Relaxed structures: BaCuSO

A uniaxial stress strained BaCuSO along [001]. Positive strain is tensile. Indices refer to the conventional cell of the ordered crystal (Pmmm). On the tetragonal axes of the simpler crystal in which S and O aren't told apart, [001] is of the type <100>. The atoms and the rest of the lattice relaxed, so that the only stress is the imposed one.

BaCuSO (Pmmm), relaxed in PBEsol (GPAW):
{"group": "Pmmm", "cell": {"a": 4.11, "b": 4.343, "c": 4.413}, "sites": [["Ba", "1a", 0, 0, 0], ["Cu", "1h", 0.5, 0.5, 0.5], ["O", "1f", 0.5, 0.5, 0], ["S", "1d", 0.5, 0, 0.5]]}

BaCuSO (Pmmm), relaxed in vdW-DF3-opt2 (Quantum ESPRESSO):
{"group": "Pmmm", "cell": {"a": 4.081, "b": 4.345, "c": 4.503}, "sites": [["Ba", "1a", 0, 0, 0], ["Cu", "1h", 0.5, 0.5, 0.5], ["O", "1f", 0.5, 0.5, 0], ["S", "1d", 0.5, 0, 0.5]]}

BaCuSO (Pmmm), relaxed in r2SCAN+D3(BJ)-ATM (our DFT code):
{"group": "Pmmm", "cell": {"a": 4.113, "b": 4.347, "c": 4.446}, "sites": [["Ba", "1a", 0, 0, 0], ["Cu", "1h", 0.5, 0.5, 0.5], ["O", "1f", 0.5, 0.5, 0], ["S", "1d", 0.5, 0, 0.5]]}

BaCuSO (Pmmm), relaxed in HSE06 (our DFT code):
{"group": "Pmmm", "cell": {"a": 4.089, "b": 4.367, "c": 4.515}, "sites": [["Ba", "1a", 0, 0, 0], ["Cu", "1h", 0.5, 0.5, 0.5], ["O", "1f", 0.5, 0.5, 0], ["S", "1d", 0.5, 0, 0.5]]}

BaCuSO (Pmmm), relaxed in HSE03+SOC (our DFT code):
{"group": "Pmmm", "cell": {"a": 4.089, "b": 4.368, "c": 4.52}, "sites": [["Ba", "1a", 0, 0, 0], ["Cu", "1h", 0.5, 0.5, 0.5], ["O", "1f", 0.5, 0.5, 0], ["S", "1d", 0.5, 0, 0.5]]}

BaCuSO (Pmmm), relaxed in AM05 (SIESTA):
{"group": "Pmmm", "cell": {"a": 4.103, "b": 4.363, "c": 4.452}, "sites": [["Ba", "1a", 0, 0, 0], ["Cu", "1h", 0.5, 0.5, 0.5], ["O", "1f", 0.5, 0.5, 0], ["S", "1d", 0.5, 0, 0.5]]}

BaCuSO (Pmmm), -1.5% uniaxial strain along [001], relaxed in r2SCAN (our DFT code):
{"group": "Pmmm", "cell": {"a": 4.182, "b": 4.385, "c": 4.385}, "sites": [["Ba", "1a", 0, 0, 0], ["Cu", "1h", 0.5, 0.5, 0.5], ["O", "1d", 0.5, 0, 0.5], ["S", "1f", 0.5, 0.5, 0]]}

BaCuSO (Pmmm), -1.5% uniaxial strain along [001], relaxed in PBEsol (GPAW):
{"group": "Pmmm", "cell": {"a": 4.15, "b": 4.346, "c": 4.364}, "sites": [["Ba", "1a", 0, 0, 0], ["Cu", "1h", 0.5, 0.5, 0.5], ["O", "1d", 0.5, 0, 0.5], ["S", "1f", 0.5, 0.5, 0]]}

BaCuSO (Pmmm), -1.5% uniaxial strain along [001], relaxed in vdW-DF3-opt2 (Quantum ESPRESSO):
{"group": "Pmmm", "cell": {"a": 4.12, "b": 4.365, "c": 4.435}, "sites": [["Ba", "1a", 0, 0, 0], ["Cu", "1h", 0.5, 0.5, 0.5], ["O", "1f", 0.5, 0.5, 0], ["S", "1d", 0.5, 0, 0.5]]}

BaCuSO (Pmmm), -1.5% uniaxial strain along [001], relaxed in r2SCAN+D3(BJ)-ATM (our DFT code):
{"group": "Pmmm", "cell": {"a": 4.154, "b": 4.369, "c": 4.376}, "sites": [["Ba", "1a", 0, 0, 0], ["Cu", "1h", 0.5, 0.5, 0.5], ["O", "1f", 0.5, 0.5, 0], ["S", "1d", 0.5, 0, 0.5]]}

BaCuSO (Pmmm), -1.5% uniaxial strain along [001], relaxed in HSE06 (our DFT code):
{"group": "Pmmm", "cell": {"a": 4.125, "b": 4.385, "c": 4.447}, "sites": [["Ba", "1a", 0, 0, 0], ["Cu", "1h", 0.5, 0.5, 0.5], ["O", "1f", 0.5, 0.5, 0], ["S", "1d", 0.5, 0, 0.5]]}

BaCuSO (Pmmm), -1.5% uniaxial strain along [001], relaxed in HSE03+SOC (our DFT code):
{"group": "Pmmm", "cell": {"a": 4.125, "b": 4.387, "c": 4.452}, "sites": [["Ba", "1a", 0, 0, 0], ["Cu", "1h", 0.5, 0.5, 0.5], ["O", "1f", 0.5, 0.5, 0], ["S", "1d", 0.5, 0, 0.5]]}

BaCuSO (Pmmm), -1.5% uniaxial strain along [001], relaxed in AM05 (SIESTA):
{"group": "Pmmm", "cell": {"a": 4.143, "b": 4.381, "c": 4.385}, "sites": [["Ba", "1a", 0, 0, 0], ["Cu", "1h", 0.5, 0.5, 0.5], ["O", "1d", 0.5, 0, 0.5], ["S", "1f", 0.5, 0.5, 0]]}

BaCuSO (Pmmm), -0.75% uniaxial strain along [001], relaxed in r2SCAN (our DFT code):
{"group": "Pmmm", "cell": {"a": 4.163, "b": 4.374, "c": 4.418}, "sites": [["Ba", "1a", 0, 0, 0], ["Cu", "1h", 0.5, 0.5, 0.5], ["O", "1f", 0.5, 0.5, 0], ["S", "1d", 0.5, 0, 0.5]]}

BaCuSO (Pmmm), -0.75% uniaxial strain along [001], relaxed in PBEsol (GPAW):
{"group": "Pmmm", "cell": {"a": 4.13, "b": 4.354, "c": 4.379}, "sites": [["Ba", "1a", 0, 0, 0], ["Cu", "1h", 0.5, 0.5, 0.5], ["O", "1f", 0.5, 0.5, 0], ["S", "1d", 0.5, 0, 0.5]]}

BaCuSO (Pmmm), -0.75% uniaxial strain along [001], relaxed in vdW-DF3-opt2 (Quantum ESPRESSO):
{"group": "Pmmm", "cell": {"a": 4.101, "b": 4.355, "c": 4.469}, "sites": [["Ba", "1a", 0, 0, 0], ["Cu", "1h", 0.5, 0.5, 0.5], ["O", "1f", 0.5, 0.5, 0], ["S", "1d", 0.5, 0, 0.5]]}

BaCuSO (Pmmm), -0.75% uniaxial strain along [001], relaxed in r2SCAN+D3(BJ)-ATM (our DFT code):
{"group": "Pmmm", "cell": {"a": 4.135, "b": 4.358, "c": 4.409}, "sites": [["Ba", "1a", 0, 0, 0], ["Cu", "1h", 0.5, 0.5, 0.5], ["O", "1f", 0.5, 0.5, 0], ["S", "1d", 0.5, 0, 0.5]]}

BaCuSO (Pmmm), -0.75% uniaxial strain along [001], relaxed in HSE06 (our DFT code):
{"group": "Pmmm", "cell": {"a": 4.107, "b": 4.376, "c": 4.481}, "sites": [["Ba", "1a", 0, 0, 0], ["Cu", "1h", 0.5, 0.5, 0.5], ["O", "1f", 0.5, 0.5, 0], ["S", "1d", 0.5, 0, 0.5]]}

BaCuSO (Pmmm), -0.75% uniaxial strain along [001], relaxed in HSE03+SOC (our DFT code):
{"group": "Pmmm", "cell": {"a": 4.107, "b": 4.378, "c": 4.486}, "sites": [["Ba", "1a", 0, 0, 0], ["Cu", "1h", 0.5, 0.5, 0.5], ["O", "1f", 0.5, 0.5, 0], ["S", "1d", 0.5, 0, 0.5]]}

BaCuSO (Pmmm), -0.75% uniaxial strain along [001], relaxed in AM05 (SIESTA):
{"group": "Pmmm", "cell": {"a": 4.124, "b": 4.374, "c": 4.414}, "sites": [["Ba", "1a", 0, 0, 0], ["Cu", "1h", 0.5, 0.5, 0.5], ["O", "1f", 0.5, 0.5, 0], ["S", "1d", 0.5, 0, 0.5]]}

BaCuSO (Pmmm), +0.75% uniaxial strain along [001], relaxed in r2SCAN (our DFT code):
{"group": "Pmmm", "cell": {"a": 4.125, "b": 4.354, "c": 4.485}, "sites": [["Ba", "1a", 0, 0, 0], ["Cu", "1h", 0.5, 0.5, 0.5], ["O", "1f", 0.5, 0.5, 0], ["S", "1d", 0.5, 0, 0.5]]}

BaCuSO (Pmmm), +0.75% uniaxial strain along [001], relaxed in PBEsol (GPAW):
{"group": "Pmmm", "cell": {"a": 4.091, "b": 4.334, "c": 4.445}, "sites": [["Ba", "1a", 0, 0, 0], ["Cu", "1h", 0.5, 0.5, 0.5], ["O", "1f", 0.5, 0.5, 0], ["S", "1d", 0.5, 0, 0.5]]}

BaCuSO (Pmmm), +0.75% uniaxial strain along [001], relaxed in vdW-DF3-opt2 (Quantum ESPRESSO):
{"group": "Pmmm", "cell": {"a": 4.063, "b": 4.336, "c": 4.536}, "sites": [["Ba", "1a", 0, 0, 0], ["Cu", "1h", 0.5, 0.5, 0.5], ["O", "1f", 0.5, 0.5, 0], ["S", "1d", 0.5, 0, 0.5]]}

BaCuSO (Pmmm), +0.75% uniaxial strain along [001], relaxed in r2SCAN+D3(BJ)-ATM (our DFT code):
{"group": "Pmmm", "cell": {"a": 4.097, "b": 4.338, "c": 4.476}, "sites": [["Ba", "1a", 0, 0, 0], ["Cu", "1h", 0.5, 0.5, 0.5], ["O", "1f", 0.5, 0.5, 0], ["S", "1d", 0.5, 0, 0.5]]}

BaCuSO (Pmmm), +0.75% uniaxial strain along [001], relaxed in HSE06 (our DFT code):
{"group": "Pmmm", "cell": {"a": 4.072, "b": 4.358, "c": 4.549}, "sites": [["Ba", "1a", 0, 0, 0], ["Cu", "1h", 0.5, 0.5, 0.5], ["O", "1f", 0.5, 0.5, 0], ["S", "1d", 0.5, 0, 0.5]]}

BaCuSO (Pmmm), +0.75% uniaxial strain along [001], relaxed in HSE03+SOC (our DFT code):
{"group": "Pmmm", "cell": {"a": 4.072, "b": 4.359, "c": 4.554}, "sites": [["Ba", "1a", 0, 0, 0], ["Cu", "1h", 0.5, 0.5, 0.5], ["O", "1f", 0.5, 0.5, 0], ["S", "1d", 0.5, 0, 0.5]]}

BaCuSO (Pmmm), +0.75% uniaxial strain along [001], relaxed in AM05 (SIESTA):
{"group": "Pmmm", "cell": {"a": 4.087, "b": 4.354, "c": 4.481}, "sites": [["Ba", "1a", 0, 0, 0], ["Cu", "1h", 0.5, 0.5, 0.5], ["O", "1f", 0.5, 0.5, 0], ["S", "1d", 0.5, 0, 0.5]]}

BaCuSO (Pmmm), +1.5% uniaxial strain along [001], relaxed in r2SCAN (our DFT code):
{"group": "Pmmm", "cell": {"a": 4.107, "b": 4.344, "c": 4.518}, "sites": [["Ba", "1a", 0, 0, 0], ["Cu", "1h", 0.5, 0.5, 0.5], ["O", "1f", 0.5, 0.5, 0], ["S", "1d", 0.5, 0, 0.5]]}

BaCuSO (Pmmm), +1.5% uniaxial strain along [001], relaxed in PBEsol (GPAW):
{"group": "Pmmm", "cell": {"a": 4.072, "b": 4.325, "c": 4.478}, "sites": [["Ba", "1a", 0, 0, 0], ["Cu", "1h", 0.5, 0.5, 0.5], ["O", "1f", 0.5, 0.5, 0], ["S", "1d", 0.5, 0, 0.5]]}

BaCuSO (Pmmm), +1.5% uniaxial strain along [001], relaxed in vdW-DF3-opt2 (Quantum ESPRESSO):
{"group": "Pmmm", "cell": {"a": 4.044, "b": 4.328, "c": 4.57}, "sites": [["Ba", "1a", 0, 0, 0], ["Cu", "1h", 0.5, 0.5, 0.5], ["O", "1f", 0.5, 0.5, 0], ["S", "1d", 0.5, 0, 0.5]]}

BaCuSO (Pmmm), +1.5% uniaxial strain along [001], relaxed in r2SCAN+D3(BJ)-ATM (our DFT code):
{"group": "Pmmm", "cell": {"a": 4.078, "b": 4.329, "c": 4.509}, "sites": [["Ba", "1a", 0, 0, 0], ["Cu", "1h", 0.5, 0.5, 0.5], ["O", "1f", 0.5, 0.5, 0], ["S", "1d", 0.5, 0, 0.5]]}

BaCuSO (Pmmm), +1.5% uniaxial strain along [001], relaxed in HSE06 (our DFT code):
{"group": "Pmmm", "cell": {"a": 4.055, "b": 4.35, "c": 4.583}, "sites": [["Ba", "1a", 0, 0, 0], ["Cu", "1h", 0.5, 0.5, 0.5], ["O", "1f", 0.5, 0.5, 0], ["S", "1d", 0.5, 0, 0.5]]}

BaCuSO (Pmmm), +1.5% uniaxial strain along [001], relaxed in HSE03+SOC (our DFT code):
{"group": "Pmmm", "cell": {"a": 4.055, "b": 4.351, "c": 4.588}, "sites": [["Ba", "1a", 0, 0, 0], ["Cu", "1h", 0.5, 0.5, 0.5], ["O", "1f", 0.5, 0.5, 0], ["S", "1d", 0.5, 0, 0.5]]}

BaCuSO (Pmmm), +1.5% uniaxial strain along [001], relaxed in AM05 (SIESTA):
{"group": "Pmmm", "cell": {"a": 4.07, "b": 4.345, "c": 4.514}, "sites": [["Ba", "1a", 0, 0, 0], ["Cu", "1h", 0.5, 0.5, 0.5], ["O", "1f", 0.5, 0.5, 0], ["S", "1d", 0.5, 0, 0.5]]}

BaCuSO (Pmmm), +1.5% uniaxial strain along [001], other dimensions held, relaxed in r2SCAN (our DFT code):
{"group": "Pmmm", "cell": {"a": 4.143, "b": 4.364, "c": 4.518}, "sites": [["Ba", "1a", 0, 0, 0], ["Cu", "1h", 0.5, 0.5, 0.5], ["O", "1f", 0.5, 0.5, 0], ["S", "1d", 0.5, 0, 0.5]]}

BaCuSO (Pmmm), +1.5% uniaxial strain along [001], other dimensions held, relaxed in PBEsol (GPAW):
{"group": "Pmmm", "cell": {"a": 4.11, "b": 4.344, "c": 4.478}, "sites": [["Ba", "1a", 0, 0, 0], ["Cu", "1h", 0.5, 0.5, 0.5], ["O", "1f", 0.5, 0.5, 0], ["S", "1d", 0.5, 0, 0.5]]}

BaCuSO (Pmmm), +1.5% uniaxial strain along [001], other dimensions held, relaxed in vdW-DF3-opt2 (Quantum ESPRESSO):
{"group": "Pmmm", "cell": {"a": 4.081, "b": 4.345, "c": 4.57}, "sites": [["Ba", "1a", 0, 0, 0], ["Cu", "1h", 0.5, 0.5, 0.5], ["O", "1f", 0.5, 0.5, 0], ["S", "1d", 0.5, 0, 0.5]]}

BaCuSO (Pmmm), +1.5% uniaxial strain along [001], other dimensions held, relaxed in r2SCAN+D3(BJ)-ATM (our DFT code):
{"group": "Pmmm", "cell": {"a": 4.117, "b": 4.349, "c": 4.509}, "sites": [["Ba", "1a", 0, 0, 0], ["Cu", "1h", 0.5, 0.5, 0.5], ["O", "1f", 0.5, 0.5, 0], ["S", "1d", 0.5, 0, 0.5]]}

BaCuSO (Pmmm), +1.5% uniaxial strain along [001], other dimensions held, relaxed in HSE06 (our DFT code):
{"group": "Pmmm", "cell": {"a": 4.089, "b": 4.366, "c": 4.583}, "sites": [["Ba", "1a", 0, 0, 0], ["Cu", "1h", 0.5, 0.5, 0.5], ["O", "1f", 0.5, 0.5, 0], ["S", "1d", 0.5, 0, 0.5]]}

BaCuSO (Pmmm), +1.5% uniaxial strain along [001], other dimensions held, relaxed in HSE03+SOC (our DFT code):
{"group": "Pmmm", "cell": {"a": 4.089, "b": 4.368, "c": 4.588}, "sites": [["Ba", "1a", 0, 0, 0], ["Cu", "1h", 0.5, 0.5, 0.5], ["O", "1f", 0.5, 0.5, 0], ["S", "1d", 0.5, 0, 0.5]]}

BaCuSO (Pmmm), +1.5% uniaxial strain along [001], other dimensions held, relaxed in AM05 (SIESTA):
{"group": "Pmmm", "cell": {"a": 4.107, "b": 4.364, "c": 4.514}, "sites": [["Ba", "1a", 0, 0, 0], ["Cu", "1h", 0.5, 0.5, 0.5], ["O", "1f", 0.5, 0.5, 0], ["S", "1d", 0.5, 0, 0.5]]}
